Relaxed structures: InGa7PSb7

One point defect at a time was put into InGa7PSb7: Ga vacancy (site 7 of 7); Sb vacancy (site 3 of 7). The perfect cell has 32 atoms. Its lattice was held, and the atoms relaxed.

A neutral Ga vacancy (site 7 of 7) in InGa7PSb7 (Cm), 32-atom cell, relaxed in r2SCAN:
31
Lattice="0.6694 4.3217 -7.4446 -0.6694 4.3217 7.4446 14.1209 -2.1608 -0.0239" pbc="T T T"
Ga 0.697 4.323 -7.26
Ga 7.561 2.162 -5.579
P 1.368 4.328 -4.954
Ga 3.75 4.33 -4.721
Sb 11.655 4.526 -3.884
Sb 8.247 2.162 -3.009
Ga 10.923 2.161 -2.828
Sb 4.571 4.337 -2.162
Ga 7.243 4.404 -1.964
Sb 1.022 2.146 -1.071
Sb 0.993 6.488 -1.069
Ga 3.665 2.156 -0.935
Ga 3.624 6.485 -0.926
Sb 11.508 6.48 -0.347
Sb 11.511 2.153 -0.203
Ga 0.064 4.312 0.168
Sb 7.836 0.008 0.643
Sb 7.837 4.314 0.643
Ga 10.491 -0.042 0.942
Ga 10.494 4.355 0.936
Sb 4.238 2.161 1.647
Sb 4.227 6.49 1.648
Ga 6.9 2.161 1.929
P 0.721 4.321 2.479
Ga 3.1 4.322 2.718
In -0.298 2.174 3.586
Sb 10.996 4.124 3.553
In -0.29 6.476 3.585
Sb 7.872 2.159 4.407
Sb 3.906 4.305 5.278
Ga 6.58 4.242 5.48

A neutral Ga vacancy (site 7 of 7) in InGa7PSb7 (Cm), 32-atom cell, relaxed in PBEsol (doubtful: it relaxed to a cell whose proportions differ from the given one's by over 8%):
31
Lattice="0.66 4.307 -7.4114 -0.6599 4.3071 7.4115 14.0651 -2.1534 -0.0109" pbc="T T T"
Ga 0.659 4.31 -7.246
Ga 7.53 2.157 -5.542
P 1.317 4.314 -4.938
Ga 3.7 4.317 -4.703
Sb 11.568 4.573 -3.821
Sb 8.229 2.158 -2.98
Ga 10.901 2.155 -2.821
Sb 4.557 4.325 -2.159
Ga 7.227 4.41 -1.959
Sb 1.024 2.136 -1.071
Sb 0.979 6.464 -1.07
Ga 3.67 2.147 -0.925
Ga 3.607 6.463 -0.92
Sb 11.432 6.458 -0.42
Sb 11.457 2.144 -0.189
Ga 0.057 4.293 0.166
Sb 7.815 0.013 0.649
Sb 7.814 4.296 0.647
Ga 10.465 -0.061 0.96
Ga 10.467 4.357 0.953
Sb 4.208 6.472 1.65
Sb 4.232 2.151 1.656
Ga 6.892 2.155 1.959
P 0.706 4.305 2.474
Ga 3.081 4.307 2.707
In 13.744 0.017 3.556
Sb 10.921 4.05 3.583
In -0.312 6.449 3.57
Sb 7.956 2.154 4.411
Sb 3.911 4.285 5.253
Ga 6.58 4.213 5.456

A neutral Sb vacancy (site 3 of 7) in InGa7PSb7 (Cm), 32-atom cell, relaxed in r2SCAN:
31
Lattice="0.6694 4.3217 -7.4446 -0.6694 4.3217 7.4446 14.1209 -2.1608 -0.0239" pbc="T T T"
Ga 0.657 4.276 -7.25
P 1.47 4.31 -4.996
Ga 3.903 4.299 -4.825
Sb 11.791 4.323 -3.989
Sb 8.306 2.094 -3.035
Ga 10.943 2.192 -2.627
Ga 7.096 4.309 -2.399
Sb 4.479 4.305 -2.194
Ga 7.168 0.008 -1.84
Sb 0.903 2.165 -1.041
Sb 1.032 6.477 -1.049
Ga 3.579 2.138 -0.9
Ga 3.672 6.493 -0.895
Sb 11.393 2.352 -0.027
Sb 11.394 6.334 -0.048
Ga -0.012 4.369 0.21
Sb 7.855 -0.003 0.709
Ga 10.492 0.018 0.859
Ga 9.675 4.366 1.138
Sb 4.404 2.199 1.609
Sb 4.464 6.416 1.616
Ga 7.188 2.396 1.734
Ga 7.257 6.213 1.73
P 0.774 4.327 2.475
Ga 3.171 4.322 2.659
Sb 11.042 4.333 3.505
In -0.169 2.149 3.592
In -0.215 6.49 3.569
Sb 7.608 2.222 4.409
Ga 10.26 2.143 4.796
Sb 3.855 4.329 5.261

A neutral Sb vacancy (site 3 of 7) in InGa7PSb7 (Cm), 32-atom cell, relaxed in PBEsol (doubtful: it relaxed to a cell whose proportions differ from the given one's by over 8%):
31
Lattice="0.66 4.307 -7.4114 -0.6599 4.3071 7.4115 14.0651 -2.1534 -0.0109" pbc="T T T"
Ga 14.695 2.1 -7.225
P 1.468 4.3 -4.973
Ga 3.898 4.298 -4.814
Sb 11.74 4.304 -3.967
Sb 8.286 2.077 -3.018
Ga 10.917 2.181 -2.591
Ga 7.066 4.295 -2.408
Sb 4.448 4.293 -2.184
Ga 7.141 0.008 -1.814
Sb 0.876 2.156 -1.035
Sb 1.027 6.454 -1.042
Ga 3.548 2.129 -0.896
Ga 3.663 6.478 -0.883
Sb 11.33 2.365 0.012
Sb 11.327 6.267 -0.005
Ga 14.036 2.203 0.201
Sb 7.815 0 0.734
Ga 10.451 0.007 0.847
Ga 9.531 4.328 1.166
Sb 4.426 2.205 1.598
Sb 4.478 6.402 1.622
Ga 7.214 2.446 1.708
Ga 7.258 6.161 1.717
P 0.773 4.312 2.468
Ga 3.163 4.312 2.631
Sb 10.996 4.311 3.492
In -0.21 6.472 3.545
In -0.167 2.14 3.575
Sb 7.595 2.226 4.387
Ga 10.239 2.129 4.804
Sb 3.845 4.319 5.231
